Relaxed structures: SiC

Hydrostatic pressure was applied to SiC. The atoms and the lattice relaxed at each pressure.

SiC (P63mc), relaxed in MS0 (VASP):
{"group": "P6_3mc", "cell": {"a": 3.081, "c": 10.09}, "sites": [["C", "2a", 0, 0, 0.1874], ["C", "2b", "1/3", "2/3", 0.4381], ["Si", "2a", 0, 0, 0.5], ["Si", "2b", "1/3", "2/3", 0.25]]}

SiC (P63mc), at 5 GPa, relaxed in r2SCAN (VASP):
{"group": "P6_3mc", "cell": {"a": 3.055, "c": 10.003}, "sites": [["C", "2a", 0, 0, 0.1874], ["C", "2b", "1/3", "2/3", 0.4381], ["Si", "2a", 0, 0, 0.5], ["Si", "2b", "1/3", "2/3", 0.25]]}

SiC (P63mc), at 5 GPa, relaxed in MS0 (VASP):
{"group": "P6_3mc", "cell": {"a": 3.06, "c": 10.019}, "sites": [["C", "2a", 0, 0, 0.1874], ["C", "2b", "1/3", "2/3", 0.4381], ["Si", "2a", 0, 0, 0.5], ["Si", "2b", "1/3", "2/3", 0.25]]}

SiC (P63mc), at 10 GPa, relaxed in r2SCAN (VASP):
{"group": "P6_3mc", "cell": {"a": 3.036, "c": 9.937}, "sites": [["C", "2a", 0, 0, 0.1874], ["C", "2b", "1/3", "2/3", 0.4381], ["Si", "2a", 0, 0, 0.5], ["Si", "2b", "1/3", "2/3", 0.2501]]}

SiC (P63mc), at 10 GPa, relaxed in MS0 (VASP):
{"group": "P6_3mc", "cell": {"a": 3.04, "c": 9.953}, "sites": [["C", "2a", 0, 0, 0.1874], ["C", "2b", "1/3", "2/3", 0.4381], ["Si", "2a", 0, 0, 0.5], ["Si", "2b", "1/3", "2/3", 0.25]]}

SiC (P63mc), at 15 GPa, relaxed in r2SCAN (VASP):
{"group": "P6_3mc", "cell": {"a": 3.017, "c": 9.876}, "sites": [["C", "2a", 0, 0, 0.1874], ["C", "2b", "1/3", "2/3", 0.4381], ["Si", "2a", 0, 0, 0.4999], ["Si", "2b", "1/3", "2/3", 0.2501]]}

SiC (P63mc), at 15 GPa, relaxed in PBEsol (VASP):
{"group": "P6_3mc", "cell": {"a": 3.019, "c": 9.879}, "sites": [["C", "2a", 0, 0, 0.1874], ["C", "2b", "1/3", "2/3", 0.4381], ["Si", "2a", 0, 0, 0.4999], ["Si", "2b", "1/3", "2/3", 0.2501]]}

SiC (P63mc), at 15 GPa, relaxed in MS0 (VASP):
{"group": "P6_3mc", "cell": {"a": 3.021, "c": 9.892}, "sites": [["C", "2a", 0, 0, 0.1874], ["C", "2b", "1/3", "2/3", 0.4381], ["Si", "2a", 0, 0, 0.5], ["Si", "2b", "1/3", "2/3", 0.25]]}
